Relaxed structures: Sr2CaTeO6

The amount of N in Sr2CaTeO6 was varied, by putting it in place of one O atom (site 3 of 3) in cells of 40 and 20 atoms. In each cell the atoms and the lattice relaxed.

Sr2CaTeO6 (P21/c), relaxed in PBEsol (VASP):
{"group": "P2_1/c", "cell": {"a": 5.777, "b": 5.861, "c": 10.015, "beta": 125.01}, "sites": [["Ca", "2c", 0, 0, 0.5], ["O", "4e", 0.1907, 0.0257, 0.7713], ["O", "4e", 0.272, 0.6926, 0.5396], ["O", "4e", 0.3583, 0.2322, 0.5464], ["Sr", "4e", 0.2591, 0.0392, 0.2496], ["Te", "2b", 0.5, 0, 0]]}

N substituting for O (site 3 of 3) in Sr2CaTeO6 (P21/c), 4.17% N, spin-polarized, relaxed in PBEsol (VASP):
40
Lattice="5.8075 5.888 -0.0107 -5.7758 5.8567 0.0091 -5.7751 -0.0167 8.2256" pbc="T T T"
Ca 0.016 2.942 0.002
Te -2.9 5.849 0.006
Te 2.922 5.884 -0.001
O -4.451 4.751 0.33
O 1.364 4.763 0.31
O -3.929 7.467 0.399
O 1.857 7.468 0.365
O -2.461 5.642 1.902
O 3.38 5.736 1.88
Sr 0.042 6.112 2.03
Sr -2.928 3.136 2.088
Sr -5.724 6.089 2.079
Sr -2.919 9.055 2.08
O -0.454 2.777 2.227
O -0.427 8.681 2.226
O 1.1 4.505 3.71
O -4.229 1.804 3.794
O -4.703 4.508 3.78
O -4.212 7.66 3.79
Ca -2.868 5.857 4.105
Ca 2.902 5.877 4.116
Te -5.756 8.79 4.113
Te 0.027 8.807 4.108
O -1.531 4.051 4.438
O -1.526 9.93 4.428
O -6.847 7.213 4.485
O -1.063 7.233 4.462
O -5.322 3.058 5.999
O -5.272 8.945 5.985
Sr -5.772 5.62 6.126
Sr -2.822 2.684 6.158
Sr -0.052 5.633 6.151
Sr -2.795 8.566 6.15
O -9.187 5.976 6.349
O -3.307 6.018 6.34
O -7.558 4.284 7.817
O -1.779 4.287 7.846
N -7.099 6.994 7.947
O -1.293 6.987 7.907
Ca -5.709 8.824 8.22

N substituting for O (site 3 of 3) in Sr2CaTeO6 (P21/c), 8.33% N, spin-polarized, relaxed in PBEsol (VASP):
20
Lattice="5.8037 0.0301 -0.018 0.0305 5.8847 -0.0021 0.005 -0.0028 8.2289" pbc="T T T"
Te 2.923 5.886 -0.007
O 1.357 4.799 0.306
O 1.884 1.636 0.37
O 3.348 5.69 1.895
Sr 0.018 0.241 2.058
Sr 2.877 3.189 2.093
O 5.364 2.835 2.211
O 1.566 1.819 3.788
O 1.091 4.526 3.755
Te 5.821 2.969 4.094
Ca 2.921 5.889 4.109
O 4.726 1.386 4.442
O 4.264 4.082 4.422
O 0.488 3.084 5.988
Sr 2.985 2.707 6.143
Sr 5.803 5.669 6.097
O 2.404 0.141 6.334
O 4.03 4.32 7.816
N 4.484 1.157 7.944
Ca 0.068 2.979 8.226
